Relaxed structures: Ag2O3

The amount of Se in Ag2O3 was varied, by putting it in place of one Ag atom in cells of 30, 20 and 10 atoms. In each cell the atoms and the lattice relaxed.

Se substituting for Ag in Ag2O3 (Fdd2), 8.33% Se, relaxed in r2SCAN:
30
Lattice="-5.4179 0.0656 5.7377 5.1013 0.0199 5.449 5.232 6.4412 -0.0972" pbc="T T T"
O 2.721 3.262 0.919
Ag 3.821 5.834 0.926
Ag 1.188 3.845 2.029
O 2.837 1.132 2.26
O 2.356 5.478 2.366
O 5.088 6.422 3.313
Ag 6.27 3.89 3.555
Ag -1.386 2.641 3.715
O 7.593 5.373 4.055
O 2.501 3.336 4.292
O -2.565 1.139 4.352
Ag 1.309 0.61 4.581
Ag 3.726 5.9 4.653
O 0.135 2.191 5.005
O 4.955 4.328 5.076
Ag 3.882 2.676 5.526
Ag 1.115 3.883 5.553
O 2.669 1.11 6.025
O 2.276 5.475 6.06
Ag -4.048 0.675 6.655
O 5.274 2.185 6.934
O -0.393 4.204 6.963
O 4.953 6.456 7.051
Se -1.274 2.478 7.156
O 2.209 3.251 8.036
Ag 1.119 0.709 8.377
Ag 3.597 5.905 8.356
O -0.38 2.364 8.756
O 4.766 4.312 8.761
O 4.871 6.51 10.798

Se substituting for Ag in Ag2O3 (Fdd2), 8.33% Se, relaxed in PBEsol:
30
Lattice="-5.3548 0.0405 5.7349 5.0901 0.0203 5.4918 5.2102 6.3996 -0.0878" pbc="T T T"
O 2.71 3.226 0.876
Ag 3.809 5.786 0.935
Ag 1.197 3.812 2.009
O 2.81 1.134 2.285
O 2.374 5.422 2.383
O 5.088 6.387 3.337
Ag 6.261 3.863 3.577
Ag -1.35 2.61 3.714
O 7.575 5.34 4.095
O -2.547 1.115 4.341
O 2.5 3.283 4.312
Ag 1.312 0.604 4.619
Ag 3.725 5.845 4.659
O 0.12 2.171 5.06
O 4.954 4.289 5.098
Ag 3.88 2.646 5.551
Ag 1.13 3.85 5.583
O 2.665 1.091 6.062
O 2.311 5.421 6.084
Ag -3.992 0.651 6.662
O 5.249 2.173 6.979
O -0.343 4.17 7.014
O -0.25 0.041 7.175
Se -1.22 2.404 7.157
O 2.267 3.232 8.051
Ag 1.152 0.689 8.408
Ag 3.617 5.851 8.394
O -0.264 2.289 8.8
O 4.801 4.274 8.811
O 4.906 6.431 10.855

Se substituting for Ag in Ag2O3 (Fdd2), 8.33% Se, relaxed in r2SCAN+D4:
30
Lattice="-5.4095 0.0674 5.6562 5.094 0.0185 5.3722 5.2222 6.4335 -0.0952" pbc="T T T"
O 2.709 3.254 0.883
Ag 3.816 5.826 0.914
Ag 1.186 3.845 1.997
O 2.833 1.139 2.244
O 2.348 5.472 2.338
O 5.081 6.41 3.247
Ag 6.265 3.88 3.509
Ag -1.385 2.638 3.657
O 7.581 5.361 4.01
O 2.499 3.334 4.216
O -2.558 1.139 4.299
Ag 1.306 0.607 4.516
Ag 3.722 5.891 4.589
O 0.14 2.188 4.934
O 4.947 4.322 5.017
Ag 3.873 2.671 5.45
Ag 1.114 3.88 5.477
O 2.666 1.108 5.951
O 2.269 5.471 5.985
Ag -4.044 0.679 6.563
O 5.266 2.182 6.848
O -0.401 4.2 6.872
O 4.94 6.459 6.933
Se -1.282 2.471 7.05
O 2.206 3.248 7.904
Ag 3.593 5.902 8.242
Ag 1.115 0.712 8.258
O -0.37 2.354 8.645
O 4.756 4.31 8.642
O 4.865 6.503 10.627

Se substituting for Ag in Ag2O3 (Fdd2), 12.5% Se, relaxed in r2SCAN:
20
Lattice="-5.1866 -0.0053 -1.6544 0.1009 -6.5117 -1.9483 -0.3169 0.0937 7.4837" pbc="T T T"
Ag -3.69 -5.936 -2.741
O -4.869 -4.373 -2.255
Ag -3.914 -2.653 -1.757
O -2.318 -5.416 -1.33
Ag -3.924 -5.806 1.043
O -2.563 -3.179 1.065
Ag -1.394 -0.612 1.053
O -0.203 -2.322 1.339
Se -1.143 -4.032 1.543
Ag -4.163 -2.526 2.138
O -2.442 -5.291 2.399
O -2.9 -0.924 2.469
O -0.187 -4.159 3.11
O -0.264 -0.019 3.46
O -2.896 -3.097 4.408
Ag -1.615 -0.523 4.794
O -0.445 -2.115 5.192
Ag -1.462 -3.788 5.553
O -3.039 -0.977 6.226
O -0.356 0.046 7.171

Se substituting for Ag in Ag2O3 (Fdd2), 12.5% Se, relaxed in PBEsol:
20
Lattice="-5.1628 -0.0118 -1.6911 0.0738 -6.4461 -1.9341 -0.2692 0.0694 7.5055" pbc="T T T"
Ag -3.711 -5.877 -2.745
O -4.906 -4.324 -2.257
Ag -3.919 -2.618 -1.784
O -2.35 -5.372 -1.328
Ag -3.897 -5.758 1.048
O -2.538 -3.167 1.016
Ag -1.393 -0.62 1.044
O -0.185 -2.282 1.376
Se -1.116 -4.028 1.54
Ag -4.114 -2.529 2.108
O -2.439 -5.251 2.413
O -2.857 -0.945 2.48
O -0.122 -4.144 3.154
O -0.237 0.02 3.474
O -2.863 -3.108 4.404
Ag -1.578 -0.534 4.798
O -0.404 -2.119 5.196
Ag -1.437 -3.781 5.566
O -2.979 -0.994 6.23
O -0.313 0.022 7.197

Se substituting for Ag in Ag2O3 (Fdd2), 12.5% Se, relaxed in r2SCAN+D4:
20
Lattice="-5.1788 -0.0022 -1.6301 0.1047 -6.5036 -1.9203 -0.3177 0.0933 7.3778" pbc="T T T"
Ag -3.679 -5.926 -2.698
O -4.851 -4.365 -2.216
Ag -3.902 -2.647 -1.725
O -2.307 -5.405 -1.295
Ag -3.92 -5.794 1.029
O -2.565 -3.176 1.028
Ag -1.387 -0.613 1.041
O -0.207 -2.319 1.329
Se -1.15 -4.032 1.516
Ag -4.155 -2.522 2.103
O -2.437 -5.277 2.379
O -2.902 -0.923 2.439
O -0.183 -4.16 3.079
O -0.269 -0.013 3.389
O -2.889 -3.092 4.332
Ag -1.612 -0.521 4.727
O -0.444 -2.11 5.121
Ag -1.457 -3.784 5.472
O -3.032 -0.976 6.153
O -0.352 0.047 7.053

Se substituting for Ag in Ag2O3 (Fdd2), 25% Se, relaxed in r2SCAN:
10
Lattice="0.1786 -0.0386 3.6726 -5.3891 -0.3314 1.5896 -0.2944 -6.773 1.9055" pbc="T T T"
Ag -1.561 -0.68 0.896
O -0.426 -2.378 1.434
O -2.958 -1.326 2.191
O -2.359 -3.597 3.991
Ag -4.305 -6.534 4.727
Se -1.018 -4.03 4.914
O -5.238 -4.722 5.22
Ag -3.952 -2.969 5.302
O -0.142 -6.763 5.464
O -2.82 -5.981 5.928

Se substituting for Ag in Ag2O3 (Fdd2), 25% Se, relaxed in PBEsol:
10
Lattice="0.2161 -0.0029 3.6701 -5.3487 -0.2919 1.5287 -0.2504 -6.6348 1.8346" pbc="T T T"
Ag -1.527 -0.652 0.852
O -0.402 -2.314 1.402
O -2.924 -1.287 2.136
O -2.318 -3.519 3.966
Ag -4.194 -6.336 4.597
Se -0.989 -3.975 4.92
O -5.162 -4.576 5.111
Ag -3.888 -2.866 5.243
O -2.687 -5.781 5.778
O -5.383 -6.808 6.911

Se substituting for Ag in Ag2O3 (Fdd2), 25% Se, relaxed in r2SCAN+D4:
10
Lattice="0.1742 -0.0321 3.6184 -5.3756 -0.3195 1.5713 -0.2858 -6.7432 1.8656" pbc="T T T"
Ag -1.55 -0.676 0.887
O -0.426 -2.37 1.426
O -2.948 -1.315 2.176
O -2.356 -3.57 3.91
Ag -4.285 -6.488 4.647
Se -1.027 -4.015 4.843
O -5.223 -4.688 5.136
Ag -3.947 -2.938 5.218
O -0.136 -6.73 5.351
O -2.799 -5.931 5.841
